Computed properties of MoCuNi4 (F-43m)

This crystal was derived from MoPtNi4 (F-43m) by replacing Pt by Cu.

Structure relaxed by r2SCAN in a DFT program. Relaxed separately: the hybrid HSE06, PBEsol and the machine-learned potential PET-OMat-S.

Computing times, on virtual CPUs of a shared AMD EPYC server
Method | k-points | One run
r2SCAN | 10×10×10 | 38 s on 1 CPU
PBEsol | 10×10×10 | 27 s on 1 CPU
r2SCAN (second run) | 10×10×10 | 27 s on 1 CPU
HSE06 | 8×8×8 | 54 s on 6 CPUs
PET-OMat-S | n/a | under 1 s on 1 CPU
One run is the wall time to compute the 6-atom cell from scratch, at fixed geometry with those k-points, plus any analysis of its bands, orbitals and charges, which differs between methods.

The properties listed below are for a state with no moment on Ni. HSE06 tends to make a metal's bands too wide and its moments too large, so a GGA is often nearer to measurement. The density of states is a broadened average over interpolated bands, and can be 20% or more from the value at the Fermi level itself.

The crystal is cubic, F-43m (No. 216), with a = 6.510 Å. Its sites are Ni 16e (0.125, 0.125, 0.625); Mo 4a (0, 0, 0); Cu 4c (1/4, 1/4, 1/4).

Property | r2SCAN | HSE06 | PBEsol | PET-OMat-S
Formation energy (eV/atom) | 0.102 | 0.279 | 0.050 | 0.057
Volume per atom (Å³) | 11.50 | 11.49 | 11.40 | 11.80
Bulk modulus (GPa) | 234 | 223 | 237 | 200
Density of states at E_F (states/eV per atom) | 1.14 | 0.87 | 1.16 | n/a
Shear modulus (GPa) | 103 | 76 | 106 | 92
Debye temperature from elasticity (K) | 485 | 418 | 493 | 461
Highest phonon at Γ (cm⁻¹) | n/a | 451 | 466 | 449

It has no band gap in r2SCAN, and the states at the Fermi level are mainly Ni d and Mo d. It has none in HSE06 either.

At 0 K, PBEsol finds a vibration that is very soft or unstable. In r2SCAN it is unstable against its elements.